Relaxed structures: Sc8Zr2ZnHg

In Sc8Zr2ZnHg, every Hg atom was replaced by Li, Mg or In. Each began in the structure of Sc8Zr2ZnHg, and the atoms and the lattice relaxed within its symmetry.

Sc8Zr2ZnHg (I4/mmm), relaxed in HSEsol:
{"group": "I4/mmm", "cell": {"a": 4.586, "c": 25.869}, "sites": [["Hg", "2b", 0, 0, 0.5], ["Sc", "4e", 0, 0, 0.1657], ["Sc", "4e", 0, 0, 0.3337], ["Sc", "8g", 0, 0.5, 0.0704], ["Zn", "2a", 0, 0, 0], ["Zr", "4d", 0, 0.5, 0.25]]}

Sc8Zr2LiZn (I4/mmm), relaxed in PBEsol:
{"group": "I4/mmm", "cell": {"a": 4.546, "c": 25.233}, "sites": [["Li", "2b", 0, 0, 0.5], ["Sc", "4e", 0, 0, 0.1645], ["Sc", "4e", 0, 0, 0.336], ["Sc", "8g", 0, 0.5, 0.0694], ["Zn", "2a", 0, 0, 0], ["Zr", "4d", 0, 0.5, 0.25]]}

Sc8Zr2LiZn (I4/mmm), relaxed in r2SCAN+SOC:
{"group": "I4/mmm", "cell": {"a": 4.617, "c": 25.657}, "sites": [["Li", "2b", 0, 0, 0.5], ["Sc", "4e", 0, 0, 0.1643], ["Sc", "4e", 0, 0, 0.3362], ["Sc", "8g", 0, 0.5, 0.0681], ["Zn", "2a", 0, 0, 0], ["Zr", "4d", 0, 0.5, 0.25]]}

Sc8Zr2LiZn (I4/mmm), relaxed in HSEsol:
{"group": "I4/mmm", "cell": {"a": 4.592, "c": 25.472}, "sites": [["Li", "2b", 0, 0, 0.5], ["Sc", "4e", 0, 0, 0.1651], ["Sc", "4e", 0, 0, 0.3354], ["Sc", "8g", 0, 0.5, 0.0674], ["Zn", "2a", 0, 0, 0], ["Zr", "4d", 0, 0.5, 0.25]]}

Sc8Zr2MgZn (I4/mmm), relaxed in PBEsol (doubtful: two programs disagree under PBEsol):
{"group": "I4/mmm", "cell": {"a": 4.511, "c": 26.13}, "sites": [["Mg", "2b", 0, 0, 0.5], ["Sc", "4e", 0, 0, 0.1667], ["Sc", "4e", 0, 0, 0.3344], ["Sc", "8g", 0, 0.5, 0.0755], ["Zn", "2a", 0, 0, 0], ["Zr", "4d", 0, 0.5, 0.25]]}

Sc8Zr2MgZn (I4/mmm), relaxed in r2SCAN+SOC:
{"group": "I4/mmm", "cell": {"a": 4.634, "c": 25.949}, "sites": [["Mg", "2b", 0, 0, 0.5], ["Sc", "4e", 0, 0, 0.166], ["Sc", "4e", 0, 0, 0.335], ["Sc", "8g", 0, 0.5, 0.0724], ["Zn", "2a", 0, 0, 0], ["Zr", "4d", 0, 0.5, 0.25]]}

Sc8Zr2MgZn (I4/mmm), relaxed in HSEsol:
{"group": "I4/mmm", "cell": {"a": 4.632, "c": 25.458}, "sites": [["Mg", "2b", 0, 0, 0.5], ["Sc", "4e", 0, 0, 0.1664], ["Sc", "4e", 0, 0, 0.3343], ["Sc", "8g", 0, 0.5, 0.0711], ["Zn", "2a", 0, 0, 0], ["Zr", "4d", 0, 0.5, 0.25]]}

Sc8Zr2ZnIn (I4/mmm), relaxed in PBEsol:
{"group": "I4/mmm", "cell": {"a": 4.51, "c": 26.13}, "sites": [["In", "2b", 0, 0, 0.5], ["Sc", "4e", 0, 0, 0.1659], ["Sc", "4e", 0, 0, 0.3338], ["Sc", "8g", 0, 0.5, 0.0746], ["Zn", "2a", 0, 0, 0], ["Zr", "4d", 0, 0.5, 0.25]]}

Sc8Zr2ZnIn (I4/mmm), relaxed in r2SCAN+SOC:
{"group": "I4/mmm", "cell": {"a": 4.583, "c": 26.484}, "sites": [["In", "2b", 0, 0, 0.5], ["Sc", "4e", 0, 0, 0.1654], ["Sc", "4e", 0, 0, 0.3342], ["Sc", "8g", 0, 0.5, 0.0733], ["Zn", "2a", 0, 0, 0], ["Zr", "4d", 0, 0.5, 0.25]]}

Sc8Zr2ZnIn (I4/mmm), relaxed in HSE06:
{"group": "I4/mmm", "cell": {"a": 4.593, "c": 26.637}, "sites": [["In", "2b", 0, 0, 0.5], ["Sc", "4e", 0, 0, 0.1659], ["Sc", "4e", 0, 0, 0.3337], ["Sc", "8g", 0, 0.5, 0.0732], ["Zn", "2a", 0, 0, 0], ["Zr", "4d", 0, 0.5, 0.25]]}

Sc8Zr2ZnIn (I4/mmm), relaxed in HSEsol:
{"group": "I4/mmm", "cell": {"a": 4.562, "c": 26.158}, "sites": [["In", "2b", 0, 0, 0.5], ["Sc", "4e", 0, 0, 0.1661], ["Sc", "4e", 0, 0, 0.3336], ["Sc", "8g", 0, 0.5, 0.073], ["Zn", "2a", 0, 0, 0], ["Zr", "4d", 0, 0.5, 0.25]]}
